Relaxed structures: Rb3NbSe2Te2

In Rb3NbSe2Te2, a fraction x of the Se atoms was replaced by S. Every composition used one cell of 8 atoms with 2 of these sites, and the atoms and the lattice relaxed.

Rb3NbSe2Te2 (Fmm2), relaxed in LDA (GPAW):
{"group": "Fmm2", "cell": {"a": 10.639, "b": 12.677, "c": 8.55}, "sites": [["Nb", "4a", 0, 0, 0.5107], ["Rb", "4a", 0, 0, 0.9976], ["Rb", "8b", 0.25, 0.25, 0.0924], ["Se", "8d", 0.1795, 0, 0.6724], ["Te", "8c", 0, 0.1723, 0.3421]]}

Rb3NbSe2Te2 (Fmm2), relaxed in r2SCAN+rVV10 (our DFT code):
{"group": "Fmm2", "cell": {"a": 11.036, "b": 12.872, "c": 8.758}, "sites": [["Nb", "4a", 0, 0, 0.5115], ["Rb", "4a", 0, 0, 0.9978], ["Rb", "8b", 0.25, 0.25, 0.0918], ["Se", "8d", 0.175, 0, 0.6707], ["Te", "8c", 0, 0.1721, 0.3439]]}

Rb3NbSe2Te2 (Fmm2), relaxed in MS1 (VASP):
{"group": "Fmm2", "cell": {"a": 11.223, "b": 13.3, "c": 9.016}, "sites": [["Nb", "4a", 0, 0, 0.5093], ["Rb", "4a", 0, 0, 0.9939], ["Rb", "8b", 0.25, 0.25, 0.0989], ["Se", "8d", 0.172, 0, 0.6636], ["Te", "8c", 0, 0.1671, 0.3469]]}

Rb3NbSe2Te2 (Fmm2), relaxed in HISS (our DFT code):
{"group": "Fmm2", "cell": {"a": 11.063, "b": 13.187, "c": 8.909}, "sites": [["Nb", "4a", 0, 0, 0.5094], ["Rb", "4a", 0, 0, 0.9942], ["Rb", "8b", 0.25, 0.25, 0.0989], ["Se", "8d", 0.1729, 0, 0.6642], ["Te", "8c", 0, 0.1672, 0.3461]]}

Rb3NbSe2Te2 (Fmm2), relaxed in optB88-vdW (CP2K):
{"group": "Fmm2", "cell": {"a": 11.101, "b": 12.962, "c": 8.807}, "sites": [["Nb", "4a", 0, 0, 0.5113], ["Rb", "4a", 0, 0, 0.9984], ["Rb", "8b", 0.25, 0.25, 0.0912], ["Se", "8d", 0.176, 0, 0.6718], ["Te", "8c", 0, 0.1734, 0.3432]]}

Rb3NbSeSTe2 (Cm), relaxed in PBEsol (our DFT code):
{"group": "Cm", "cell": {"a": 8.685, "b": 12.616, "c": 7.017, "beta": 127.84}, "sites": [["Nb", "2a", 0.4888, 0, 0.0035], ["Rb", "2a", 0.4948, 0.5, 0.9737], ["Rb", "4b", 0.1533, 0.2427, 0.4977], ["S", "2a", 0.1761, 0, 0.6764], ["Se", "2a", 0.0008, 0.5, 0.3519], ["Te", "4b", 0.1554, 0.3251, 0.9995]]}

Rb3NbSeSTe2 (Cm), relaxed in r2SCAN (our DFT code):
{"group": "Cm", "cell": {"a": 8.848, "b": 12.792, "c": 7.145, "beta": 128.07}, "sites": [["Nb", "2a", 0.4887, 0, 0.0029], ["Rb", "2a", 0.4958, 0.5, 0.9741], ["Rb", "4b", 0.1517, 0.243, 0.4981], ["S", "2a", 0.1796, 0, 0.6795], ["Se", "2a", 0.0022, 0.5, 0.3474], ["Te", "4b", 0.154, 0.3266, 0.9999]]}

Rb3NbSeSTe2 (Cm), relaxed in LDA (GPAW):
{"group": "Cm", "cell": {"a": 8.488, "b": 12.336, "c": 6.843, "beta": 127.81}, "sites": [["Nb", "2a", 0.0117, 0.5, 0.9968], ["Rb", "2a", 0.0059, 0, 0.0236], ["Rb", "4b", 0.3445, 0.257, 0.5027], ["S", "2a", 0.3293, 0.5, 0.3297], ["Se", "2a", 0, 0.5, 0.6426], ["Te", "4b", 0.3431, 0.177, 0.001]]}

Rb3NbSeSTe2 (Cm), relaxed in r2SCAN+rVV10 (our DFT code):
{"group": "Cm", "cell": {"a": 8.71, "b": 12.588, "c": 7.053, "beta": 127.79}, "sites": [["Nb", "2a", 0.0127, 0.5, 0.9972], ["Rb", "2a", 0.0062, 0, 0.0241], ["Rb", "4b", 0.3444, 0.2569, 0.5024], ["S", "2a", 0.3249, 0.5, 0.3239], ["Se", "2a", 0.0007, 0.5, 0.6496], ["Te", "4b", 0.3445, 0.1758, 0.0002]]}

Rb3NbSeSTe2 (Cm), relaxed in MS1 (VASP):
{"group": "Cm", "cell": {"a": 8.964, "b": 12.978, "c": 7.23, "beta": 128.24}, "sites": [["Nb", "2a", 0.0105, 0.5, 0.997], ["Rb", "2a", 0.003, 0, 0.0275], ["Rb", "4b", 0.3511, 0.2571, 0.5016], ["S", "2a", 0.3163, 0.5, 0.3171], ["Se", "2a", 0.4955, 0, 0.6557], ["Te", "4b", 0.3474, 0.1711, 0.9998]]}

Rb3NbSeSTe2 (Cm), relaxed in HISS (our DFT code):
{"group": "Cm", "cell": {"a": 8.849, "b": 12.826, "c": 7.149, "beta": 128.12}, "sites": [["Nb", "2a", 0.0104, 0.5, 0.9964], ["Rb", "2a", 0.0041, 0, 0.0289], ["Rb", "4b", 0.3509, 0.2573, 0.5017], ["S", "2a", 0.3161, 0.5, 0.3161], ["Se", "2a", 0.4964, 0, 0.655], ["Te", "4b", 0.3467, 0.1718, 0]]}

Rb3NbSeSTe2 (Cm), relaxed in optB88-vdW (CP2K):
{"group": "Cm", "cell": {"a": 8.764, "b": 12.68, "c": 7.085, "beta": 127.77}, "sites": [["Nb", "2a", 0.4877, 0, 0.0029], ["Rb", "2a", 0.4935, 0.5, 0.9754], ["Rb", "4b", 0.1555, 0.2426, 0.4974], ["S", "2a", 0.1743, 0, 0.6747], ["Se", "2a", 0.4992, 0, 0.3528], ["Te", "4b", 0.156, 0.323, 0.9997]]}

Rb3NbS2Te2 (Fmm2), relaxed in PBEsol (our DFT code):
{"group": "Fmm2", "cell": {"a": 11.145, "b": 12.366, "c": 8.674}, "sites": [["Nb", "4a", 0, 0, 0.5148], ["Rb", "4a", 0, 0, 0.9869], ["Rb", "8b", 0.25, 0.25, 0.0991], ["S", "8d", 0.1633, 0, 0.6657], ["Te", "8c", 0, 0.1785, 0.3454]]}

Rb3NbS2Te2 (Fmm2), relaxed in r2SCAN (our DFT code):
{"group": "Fmm2", "cell": {"a": 11.235, "b": 12.587, "c": 8.853}, "sites": [["Nb", "4a", 0, 0, 0.5146], ["Rb", "4a", 0, 0, 0.986], ["Rb", "8b", 0.25, 0.25, 0.1011], ["S", "8d", 0.1626, 0, 0.6626], ["Te", "8c", 0, 0.1762, 0.3471]]}

Rb3NbS2Te2 (Fmm2), relaxed in LDA (GPAW):
{"group": "Fmm2", "cell": {"a": 10.843, "b": 12.115, "c": 8.48}, "sites": [["Nb", "4a", 0, 0, 0.5151], ["Rb", "4a", 0, 0, 0.9899], ["Rb", "8b", 0.25, 0.25, 0.0965], ["S", "8d", 0.1667, 0, 0.6685], ["Te", "8c", 0, 0.1802, 0.3436]]}

Rb3NbS2Te2 (Fmm2), relaxed in r2SCAN+rVV10 (our DFT code):
{"group": "Fmm2", "cell": {"a": 11.117, "b": 12.411, "c": 8.714}, "sites": [["Nb", "4a", 0, 0, 0.5158], ["Rb", "4a", 0, 0, 0.9897], ["Rb", "8b", 0.25, 0.25, 0.097], ["S", "8d", 0.1645, 0, 0.666], ["Te", "8c", 0, 0.1781, 0.3453]]}

Rb3NbS2Te2 (Fmm2), relaxed in MS1 (VASP):
{"group": "Fmm2", "cell": {"a": 11.347, "b": 12.754, "c": 8.97}, "sites": [["Nb", "4a", 0, 0, 0.514], ["Rb", "4a", 0, 0, 0.9832], ["Rb", "8b", 0.25, 0.25, 0.104], ["S", "8d", 0.161, 0, 0.6597], ["Te", "8c", 0, 0.174, 0.3488]]}

Rb3NbS2Te2 (Fmm2), relaxed in HISS (our DFT code):
{"group": "Fmm2", "cell": {"a": 11.287, "b": 12.573, "c": 8.846}, "sites": [["Nb", "4a", 0, 0, 0.5142], ["Rb", "4a", 0, 0, 0.9837], ["Rb", "8b", 0.25, 0.25, 0.1038], ["S", "8d", 0.1601, 0, 0.6606], ["Te", "8c", 0, 0.1755, 0.3478]]}
